Relaxed structures: HfNb2Mo

Shear strain was applied to HfNb2Mo between [001] and [100]. The strain is the decrease of the right angle between them, in hundredths of a radian. Indices refer to the conventional cell of the ordered crystal (P4/mmm). Only the atoms relaxed in the strained cells.

HfNb2Mo (P4/mmm), relaxed in optB88-vdW (VASP):
{"group": "P4/mmm", "cell": {"a": 3.249, "c": 6.929}, "sites": [["Hf", "1a", 0, 0, 0], ["Mo", "1b", 0, 0, 0.5], ["Nb", "2h", 0.5, 0.5, 0.2749]]}

HfNb2Mo (P4/mmm), relaxed in rMS-RPBEl (VASP):
{"group": "P4/mmm", "cell": {"a": 3.237, "c": 6.92}, "sites": [["Hf", "1a", 0, 0, 0], ["Mo", "1b", 0, 0, 0.5], ["Nb", "2h", 0.5, 0.5, 0.2759]]}

HfNb2Mo (P4/mmm), +1.5% shear strain between [001] and [100], relaxed in r2SCAN (our DFT code):
{"group": "P2/m", "cell": {"a": 3.247, "b": 3.247, "c": 6.953, "beta": 90.86}, "sites": [["Hf", "1a", 0, 0, 0], ["Mo", "1c", 0, 0, 0.5], ["Nb", "2n", 0.4942, 0.5, 0.7227]]}

HfNb2Mo (P4/mmm), +1.5% shear strain between [001] and [100], relaxed in PBEsol (our DFT code):
{"group": "P2/m", "cell": {"a": 3.22, "b": 3.22, "c": 6.863, "beta": 90.86}, "sites": [["Hf", "1a", 0, 0, 0], ["Mo", "1c", 0, 0, 0.5], ["Nb", "2n", 0.4963, 0.5, 0.7249]]}

HfNb2Mo (P4/mmm), +1.5% shear strain between [001] and [100], relaxed in rMS-RPBEl (VASP):
{"group": "P2/m", "cell": {"a": 3.238, "b": 3.237, "c": 6.92, "beta": 90.86}, "sites": [["Hf", "1a", 0, 0, 0], ["Mo", "1c", 0, 0, 0.5], ["Nb", "2n", 0.4962, 0.5, 0.7242]]}

HfNb2Mo (P4/mmm), +1.5% shear strain between [001] and [100], relaxed in HSE06 (our DFT code):
{"group": "P2/m", "cell": {"a": 3.234, "b": 3.234, "c": 6.995, "beta": 90.86}, "sites": [["Hf", "1a", 0, 0, 0], ["Mo", "1c", 0, 0, 0.5], ["Nb", "2n", 0.4919, 0.5, 0.7191]]}

HfNb2Mo (P4/mmm), +1.5% shear strain between [001] and [100], relaxed in optB88-vdW (SIESTA):
{"group": "P2/m", "cell": {"a": 3.255, "b": 3.255, "c": 6.929, "beta": 90.86}, "sites": [["Hf", "1a", 0, 0, 0], ["Mo", "1c", 0, 0, 0.5], ["Nb", "2n", 0.4967, 0.5, 0.7256]]}

HfNb2Mo (P4/mmm), +3% shear strain between [001] and [100], relaxed in r2SCAN (our DFT code):
{"group": "P2/m", "cell": {"a": 3.247, "b": 3.247, "c": 6.953, "beta": 91.72}, "sites": [["Hf", "1a", 0, 0, 0], ["Mo", "1c", 0, 0, 0.5], ["Nb", "2n", 0.4896, 0.5, 0.7229]]}

HfNb2Mo (P4/mmm), +3% shear strain between [001] and [100], relaxed in PBEsol (our DFT code):
{"group": "P2/m", "cell": {"a": 3.22, "b": 3.22, "c": 6.864, "beta": 91.72}, "sites": [["Hf", "1a", 0, 0, 0], ["Mo", "1c", 0, 0, 0.5], ["Nb", "2n", 0.4931, 0.5, 0.7251]]}

HfNb2Mo (P4/mmm), +3% shear strain between [001] and [100], relaxed in rMS-RPBEl (VASP):
{"group": "P2/m", "cell": {"a": 3.238, "b": 3.237, "c": 6.92, "beta": 91.72}, "sites": [["Hf", "1a", 0, 0, 0], ["Mo", "1c", 0, 0, 0.5], ["Nb", "2n", 0.4928, 0.5, 0.7244]]}

HfNb2Mo (P4/mmm), +3% shear strain between [001] and [100], relaxed in HSE06 (our DFT code):
{"group": "P2/m", "cell": {"a": 3.234, "b": 3.234, "c": 6.996, "beta": 91.72}, "sites": [["Hf", "1a", 0, 0, 0], ["Mo", "1c", 0, 0, 0.5], ["Nb", "2n", 0.4865, 0.5, 0.7192]]}

HfNb2Mo (P4/mmm), +3% shear strain between [001] and [100], relaxed in optB88-vdW (SIESTA):
{"group": "P2/m", "cell": {"a": 3.256, "b": 3.255, "c": 6.929, "beta": 91.72}, "sites": [["Hf", "1a", 0, 0, 0], ["Mo", "1c", 0, 0, 0.5], ["Nb", "2n", 0.4937, 0.5, 0.7257]]}

HfNb2Mo (P4/mmm), +4.5% shear strain between [001] and [100], relaxed in r2SCAN (our DFT code):
{"group": "P2/m", "cell": {"a": 3.247, "b": 3.247, "c": 6.954, "beta": 92.58}, "sites": [["Hf", "1a", 0, 0, 0], ["Mo", "1c", 0, 0, 0.5], ["Nb", "2n", 0.4855, 0.5, 0.7233]]}

HfNb2Mo (P4/mmm), +4.5% shear strain between [001] and [100], relaxed in PBEsol (our DFT code):
{"group": "P2/m", "cell": {"a": 3.221, "b": 3.22, "c": 6.864, "beta": 92.58}, "sites": [["Hf", "1a", 0, 0, 0], ["Mo", "1c", 0, 0, 0.5], ["Nb", "2n", 0.4904, 0.5, 0.7253]]}

HfNb2Mo (P4/mmm), +4.5% shear strain between [001] and [100], relaxed in optB88-vdW (VASP):
{"group": "P2/m", "cell": {"a": 3.25, "b": 3.249, "c": 6.931, "beta": 92.58}, "sites": [["Hf", "1a", 0, 0, 0], ["Mo", "1c", 0, 0, 0.5], ["Nb", "2n", 0.4903, 0.5, 0.7256]]}

HfNb2Mo (P4/mmm), +4.5% shear strain between [001] and [100], relaxed in rMS-RPBEl (VASP):
{"group": "P2/m", "cell": {"a": 3.238, "b": 3.237, "c": 6.921, "beta": 92.58}, "sites": [["Hf", "1a", 0, 0, 0], ["Mo", "1c", 0, 0, 0.5], ["Nb", "2n", 0.4901, 0.5, 0.7247]]}

HfNb2Mo (P4/mmm), +4.5% shear strain between [001] and [100], relaxed in HSE06 (our DFT code):
{"group": "P2/m", "cell": {"a": 3.235, "b": 3.234, "c": 6.997, "beta": 92.58}, "sites": [["Hf", "1a", 0, 0, 0], ["Mo", "1c", 0, 0, 0.5], ["Nb", "2n", 0.4829, 0.5, 0.7194]]}
